Relaxed structures: NaLaVO4

In NaLaVO4, the spins of the V atoms were started parallel, alternating in sign from one plane of V to the next, or absent. The atoms, the lattice and the sizes of the moments relaxed in each state.

NaLaVO4 (I4mm), spins ferromagnetic, unstable to distortion according to a learned potential, relaxed in PBE (VASP):
{"group": "I4mm", "cell": {"a": 3.798, "c": 12.259}, "sites": [["La", "2a", 0, 0, 0.6472], ["Na", "2a", 0, 0, 0.3545], ["O", "2a", 0, 0, 0.1639], ["O", "2a", 0, 0, 0.8387], ["O", "4b", 0, 0.5, 0.0037], ["V", "2a", 0, 0, 0.9884]]}

NaLaVO4 (I4mm), spins alternating (001) planes, relaxed in PBE (VASP):
{"group": "I4mm", "cell": {"a": 3.799, "c": 12.262}, "sites": [["La", "2a", 0, 0, 0.3534], ["Na", "2a", 0, 0, 0.6455], ["O", "2a", 0, 0, 0.161], ["O", "2a", 0, 0, 0.836], ["O", "4b", 0, 0.5, 0.4961], ["V", "2a", 0, 0, 0.0119]]}

NaLaVO4 (started in I4mm), spins alternating (110) planes, relaxed in PBE (VASP):
{"group": "Fmm2", "cell": {"a": 5.398, "b": 5.399, "c": 12.308}, "sites": [["La", "4a", 0, 0, 0.358], ["Na", "4a", 0, 0, 0.6462], ["O", "4a", 0, 0, 0.1584], ["O", "4a", 0, 0, 0.8355], ["O", "8b", 0.25, 0.25, 0.4934], ["V", "4a", 0, 0, 0.0151]]}

NaLaVO4 (started in I4mm), spins alternating (101) planes, relaxed in PBE (VASP):
{"group": "Cm", "cell": {"a": 12.842, "b": 3.819, "c": 3.797, "beta": 107.18}, "sites": [["La", "2a", 0.1447, 0.5, 0.6446], ["Na", "2a", 0.3542, 0, 0.3538], ["O", "2a", 0.0029, 0.5, 0.0029], ["O", "2a", 0.0071, 0, 0.5071], ["O", "2a", 0.1641, 0, 0.1642], ["O", "2a", 0.34, 0.5, 0.8405], ["V", "2a", 0.4869, 0.5, 0.9868]]}

NaLaVO4 (I4mm), no spin, relaxed in PBE (VASP):
{"group": "I4mm", "cell": {"a": 3.804, "c": 12.246}, "sites": [["La", "2a", 0, 0, 0.645], ["Na", "2a", 0, 0, 0.3544], ["O", "2a", 0, 0, 0.164], ["O", "2a", 0, 0, 0.84], ["O", "4b", 0, 0.5, 0.0045], ["V", "2a", 0, 0, 0.9876]]}
